Relaxed structures: LiTlZnSe2

Films of LiTlZnSe2 with (010) faces were cut to different thicknesses. Each has the bulk's composition, and bare surfaces. Indices refer to the conventional cell of the ordered crystal (C2/m). The in-plane lattice was held at the bulk's, and all atoms relaxed.

The (010) surface of LiTlZnSe2 (C2/m), 4.1 Å film, relaxed in HSE06:
20
Lattice="11.3352 -0.027 0 -2.3998 10.3964 0 0 0 15.0651" pbc="T T F"
Tl 2.091 0.727 6.314
Se 8.551 4.143 6.322
Se 0.384 6.227 6.322
Tl 6.844 9.642 6.314
Zn -0.38 4.018 6.796
Zn 9.316 6.351 6.796
Li 6.587 2.771 6.879
Se 4.13 2.912 6.901
Se 4.805 7.458 6.901
Li 2.348 7.599 6.879
Se 0.338 2.273 8.164
Li 9.216 2.387 8.186
Li -0.28 7.982 8.186
Se 8.598 8.096 8.164
Zn 4.848 1.166 8.269
Zn 4.087 9.203 8.269
Se 7.252 1.015 8.743
Se 1.684 9.354 8.743
Tl 2.377 4.457 8.752
Tl 6.559 5.912 8.752

The (010) surface of LiTlZnSe2 (C2/m), 4.1 Å film, relaxed in PBEsol:
20
Lattice="11.0506 -0.0026 0 -2.3179 10.1304 0 0 0 15.0651" pbc="T T F"
Se 8.352 4.023 6.224
Se 0.381 6.104 6.224
Tl 1.915 0.517 6.582
Tl 6.818 9.611 6.582
Se 3.993 2.74 6.731
Se 4.74 7.388 6.731
Li 6.448 2.58 6.791
Zn -0.334 3.922 6.815
Zn 9.067 6.205 6.815
Li 2.285 7.548 6.791
Zn 4.7 1.142 8.25
Zn 4.033 8.986 8.25
Se 0.374 2.324 8.335
Li 8.969 2.481 8.274
Li -0.236 7.647 8.274
Se 8.359 7.804 8.335
Tl 2.452 4.547 8.483
Tl 6.281 5.581 8.483
Se 7.065 1.038 8.841
Se 1.668 9.09 8.841

The (010) surface of LiTlZnSe2 (C2/m), 4.1 Å film, relaxed in r2SCAN:
20
Lattice="11.2629 -0.0404 0 -2.397 10.3123 0 0 0 15.0651" pbc="T T F"
Se 8.493 4.101 6.324
Se 0.373 6.171 6.324
Tl 2.013 0.637 6.402
Tl 6.853 9.635 6.402
Li 6.553 2.671 6.789
Se 4.095 2.854 6.831
Zn -0.381 3.98 6.828
Zn 9.247 6.292 6.828
Se 4.771 7.418 6.831
Li 2.312 7.601 6.789
Zn 4.814 1.156 8.237
Se 0.338 2.282 8.234
Se 8.528 7.99 8.234
Zn 4.052 9.116 8.237
Li 9.142 2.424 8.276
Li -0.277 7.847 8.276
Se 7.203 0.995 8.741
Tl 2.42 4.499 8.663
Tl 6.446 5.773 8.663
Se 1.663 9.277 8.741

The (010) surface of LiTlZnSe2 (C2/m), 6.2 Å film, relaxed in HSE06:
30
Lattice="11.3352 -0.027 0 -2.3998 10.3964 0 0 0 17.1303" pbc="T T F"
Tl 2.225 0.48 6.33
Se 8.632 4.087 6.286
Se 0.304 6.282 6.286
Tl 6.711 9.89 6.33
Se 4.194 2.542 6.503
Se 4.741 7.828 6.503
Li 6.633 2.618 6.658
Li 2.303 7.751 6.658
Zn -0.343 4.075 6.893
Zn 9.278 6.294 6.893
Se 7.356 0.989 8.565
Zn 4.773 1.406 8.565
Se 0.305 2.478 8.565
Li 8.969 2.888 8.565
Tl 2.961 4.411 8.565
Tl 5.975 5.958 8.565
Li -0.034 7.481 8.565
Se 8.63 7.891 8.565
Zn 4.162 8.963 8.565
Se 1.58 9.381 8.565
Zn -0.343 4.075 10.237
Zn 9.278 6.294 10.237
Li 6.633 2.618 10.472
Li 2.303 7.751 10.472
Se 4.194 2.542 10.628
Se 4.741 7.828 10.628
Tl 2.225 0.48 10.8
Se 8.632 4.087 10.844
Se 0.304 6.282 10.844
Tl 6.711 9.89 10.8

The (010) surface of LiTlZnSe2 (C2/m), 6.2 Å film, relaxed in PBEsol:
30
Lattice="11.0506 -0.0026 0 -2.3179 10.1304 0 0 0 17.1303" pbc="T T F"
Se 8.355 4.053 6.271
Se 0.377 6.074 6.271
Tl 2.006 0.363 6.511
Se 3.922 2.5 6.509
Se 4.811 7.628 6.509
Tl 6.727 9.764 6.511
Li 6.36 2.573 6.636
Li 2.373 7.555 6.636
Zn -0.361 3.925 6.904
Zn 9.093 6.203 6.904
Se 7.119 1.015 8.565
Zn 4.553 1.426 8.565
Se 0.232 2.316 8.565
Li 8.659 2.924 8.565
Tl 2.835 4.399 8.565
Tl 5.898 5.729 8.565
Li 0.073 7.203 8.565
Se 8.501 7.812 8.565
Zn 4.179 8.702 8.565
Se 1.614 9.113 8.565
Zn -0.361 3.925 10.226
Zn 9.093 6.203 10.226
Li 6.36 2.573 10.494
Li 2.373 7.555 10.494
Tl 2.006 0.363 10.619
Se 3.922 2.5 10.621
Se 4.811 7.628 10.621
Tl 6.727 9.764 10.619
Se 8.355 4.053 10.86
Se 0.377 6.074 10.86

The (010) surface of LiTlZnSe2 (C2/m), 6.2 Å film, relaxed in r2SCAN:
30
Lattice="11.2629 -0.0404 0 -2.397 10.3123 0 0 0 17.1303" pbc="T T F"
Se 8.541 4.067 6.288
Se 0.325 6.205 6.288
Tl 2.125 0.449 6.41
Tl 6.741 9.822 6.41
Se 4.104 2.526 6.508
Se 4.762 7.746 6.508
Li 6.55 2.555 6.617
Li 2.316 7.716 6.617
Zn -0.375 4.027 6.902
Zn 9.24 6.244 6.902
Se 7.28 0.973 8.565
Zn 4.703 1.417 8.565
Se 0.262 2.43 8.565
Li 8.868 2.869 8.565
Tl 2.906 4.433 8.565
Tl 5.96 5.839 8.565
Li -0.002 7.403 8.565
Se 8.604 7.842 8.565
Zn 4.163 8.855 8.565
Se 1.586 9.299 8.565
Zn -0.375 4.027 10.228
Zn 9.24 6.244 10.228
Li 6.55 2.555 10.513
Li 2.316 7.716 10.513
Se 4.104 2.526 10.623
Se 4.762 7.746 10.623
Tl 2.125 0.449 10.72
Tl 6.741 9.822 10.72
Se 8.541 4.067 10.842
Se 0.325 6.205 10.842
